BaPbF2Br2 (R-3m)

BaPbF2Br2 was built from BaSrF2Cl2 (R-3m; itself made from SrF2 by substitution) by replacing Sr by Ca, then replacing Ca by Pb, then replacing Cl by Br.

Structure relaxed by PBE in the program VASP. Relaxed separately: the machine-learned potential SevenNet-0.

Computing times, on virtual CPUs of a shared server
Method | k-points | One run
PBE (VASP) | 6×6×6 | 2 min on 1 CPU
SevenNet-0 | n/a | under 1 s on 1 CPU
One run is the wall time to compute the 6-atom cell from scratch, at fixed geometry with those k-points, plus any analysis of its bands, orbitals and charges, which differs between methods.

A machine-learned potential finds that this structure, once disturbed, distorts and gains at least 166 meV per atom. Spin-orbit coupling is left out of the properties listed below, though the crystal holds Pb. The formation energy's elemental references include the Br2 molecule.

The crystal is trigonal, R-3m (No. 166, hexagonal axes), with a = 4.391 Å, c = 32.612 Å. Its sites are F 6c (0, 0, 0.3561); Br 6c (0, 0, 0.1087); Pb 3a (0, 0, 0); Ba 3b (0, 0, 1/2). Ba has 6 Br at 3.16 Å; Pb has 6 F at 2.64 Å.

At 0 K, SevenNet-0 finds it unstable, with imaginary vibration at the zone centre (down to 97i cm⁻¹).

Property | Method and value
Band gap (eV) | PBE gives 2.78
Formation energy (eV/atom) | PBE gives −2.141, SevenNet-0 gives −2.174
Volume per atom (Å³) | PBE gives 30.25, SevenNet-0 gives 29.37
Bulk modulus (GPa) | SevenNet-0 gives 32
Harmonic-mean electron mass (m_e) | PBE gives 0.887

In PBE the gap is direct; the valence edge is mainly F p; the conduction edge is mainly Ba d.